Relaxed structures: Ba2CrMnO6

Biaxial strain was applied to Ba2CrMnO6 in the (0001) plane. Positive strain is tensile. The atoms and the rest of the lattice relaxed, so that the only stress is the imposed one.

Ba2CrMnO6 (P-3m1), -1% biaxial strain in the (0001) plane, spin-polarized, relaxed in PBE (GPAW):
{"group": "P-3m1", "cell": {"a": 5.738, "c": 4.78}, "sites": [["Ba", "2d", "1/3", "2/3", 0.7435], ["Cr", "1a", 0, 0, 0], ["Mn", "1b", 0, 0, 0.5], ["O", "6i", 0.1515, 0.303, 0.2504]]}

Ba2CrMnO6 (P-3m1), +1% biaxial strain in the (0001) plane, spin-polarized, relaxed in PBE (GPAW):
{"group": "P-3m1", "cell": {"a": 5.854, "c": 4.755}, "sites": [["Ba", "2d", "1/3", "2/3", 0.7432], ["Cr", "1a", 0, 0, 0], ["Mn", "1b", 0, 0, 0.5], ["O", "6i", 0.1494, 0.2988, 0.2503]]}

Ba2CrMnO6 (P-3m1), +2% biaxial strain in the (0001) plane, spin-polarized, relaxed in PBE (GPAW):
{"group": "P-3m1", "cell": {"a": 5.912, "c": 4.743}, "sites": [["Ba", "2d", "1/3", "2/3", 0.7429], ["Cr", "1a", 0, 0, 0], ["Mn", "1b", 0, 0, 0.5], ["O", "6i", 0.1484, 0.2968, 0.2501]]}

Ba2CrMnO6 (P-3m1), +2% biaxial strain in the (0001) plane, other dimensions held, spin-polarized, relaxed in PBE (GPAW):
{"group": "P-3m1", "cell": {"a": 5.912, "c": 4.766}, "sites": [["Ba", "2d", "1/3", "2/3", 0.7423], ["Cr", "1a", 0, 0, 0], ["Mn", "1b", 0, 0, 0.5], ["O", "6i", 0.1482, 0.2963, 0.2503]]}
